Relaxed structures: InMnVF6

In InMnVF6, every F atom was replaced by H, Cl or Br. Each began in the structure of InMnVF6, and the atoms and the lattice relaxed within its symmetry.

InMnVF6 (P312), spin-polarized, relaxed in PBEsol (GPAW):
{"group": "P312", "cell": {"a": 5.497, "c": 5.663}, "sites": [["F", "6l", 0.0314, 0.3118, 0.1902], ["In", "1f", "2/3", "1/3", 0.5], ["Mn", "1c", "1/3", "2/3", 0], ["V", "1a", 0, 0, 0]]}

InMnVF6 (P312), spin-polarized, relaxed in mBEEF (VASP):
{"group": "P312", "cell": {"a": 5.526, "c": 5.827}, "sites": [["F", "6l", 0.0337, 0.3124, 0.1847], ["In", "1f", "2/3", "1/3", 0.5], ["Mn", "1c", "1/3", "2/3", 0], ["V", "1a", 0, 0, 0]]}

InMnVCl6 (P312), spin-polarized, relaxed in r2SCAN (VASP):
{"group": "P312", "cell": {"a": 6.409, "c": 6.349}, "sites": [["Cl", "6l", 0.0299, 0.3238, 0.2204], ["In", "1f", "2/3", "1/3", 0.5], ["Mn", "1c", "1/3", "2/3", 0], ["V", "1a", 0, 0, 0]]}

InMnVCl6 (P312), spin-polarized, relaxed in mBEEF (VASP):
{"group": "P312", "cell": {"a": 6.487, "c": 6.599}, "sites": [["Cl", "6l", 0.0344, 0.3221, 0.2114], ["In", "1f", "2/3", "1/3", 0.5], ["Mn", "1c", "1/3", "2/3", 0], ["V", "1a", 0, 0, 0]]}

InMnVBr6 (P312), spin-polarized, relaxed in mBEEF (VASP):
{"group": "P312", "cell": {"a": 6.849, "c": 6.699}, "sites": [["Br", "6l", 0.0299, 0.3258, 0.2226], ["In", "1f", "2/3", "1/3", 0.5], ["Mn", "1c", "1/3", "2/3", 0], ["V", "1a", 0, 0, 0]]}
